Co2Pd2BiSbAs2 (Pmm2)

Co2Pd2BiSbAs2 was built from CoNiPAs (Pmm2; itself made from NiAs by substitution) by replacing Ni by Pd, then replacing P by Sb, then making a 1 + 1 superlattice of Sb and Bi (001) planes (on the ordered crystal's own axes).

Method
r2SCAN: meta-GGA DFT (VASP), gave the structure
PBEsol: plane-wave DFT (VASP), relaxed for itself
PET-OMat-S: machine-learned potential, relaxed for itself
WC: plane-wave DFT with the Wu-Cohen GGA (Quantum ESPRESSO), at the r2SCAN geometry

Computing times, on virtual CPUs of a shared Intel Xeon server
Method | k-points | One run
r2SCAN (VASP) | 9×7×5 | not given
r2SCAN (GPAW) | 9×7×5 | 3.9 min on 8 CPUs
PBEsol (VASP) | 9×7×5 | not given
WC (Quantum ESPRESSO) | 9×7×5 | not given
SCAN (GPAW) | 9×7×5 | 4.8 min on 8 CPUs
PET-OMat-S | n/a | under 1 s on 1 CPU
One run is the wall time to compute the 8-atom cell from scratch, at fixed geometry with those k-points, plus any analysis of its bands, orbitals and charges, which differs between methods.

A machine-learned potential finds that this structure, once disturbed, distorts and gains at least 13 meV per atom. The properties listed below are for a state with no moment on Co. The density of states is a broadened average over interpolated bands, and can be 20% or more from the value at the Fermi level itself.

Properties
Property | Method and value
Formation energy (eV/atom) | r2SCAN gives −0.115, PBEsol gives −0.200, PET-OMat-S gives −0.153
Volume per atom (Å³) | r2SCAN gives 17.50, PBEsol gives 17.13, PET-OMat-S gives 17.98
Density of states within 0.4 eV of E_F (states/eV per atom) | r2SCAN gives 0.64, PBEsol gives 0.69, WC gives 0.71

It has no band gap in r2SCAN.

Stability
At 0 K, local-orbital PBEsol in the program CP2K finds it unstable against strain.

Structure
{"space_group": "Pmm2 (No. 25)", "abc_angstrom": [3.802, 5.472, 6.729], "angles": [90, 90, 90], "sites": [["Bi", "1c", 0.5, 0, 0.1492], ["Sb", "1a", 0, 0, 0.6911], ["Co", "2g", 0, 0.2778, 0.9939], ["Pd", "2h", 0.5, 0.2579, 0.5057], ["As", "1b", 0, 0.5, 0.3045], ["As", "1d", 0.5, 0.5, 0.8559]]}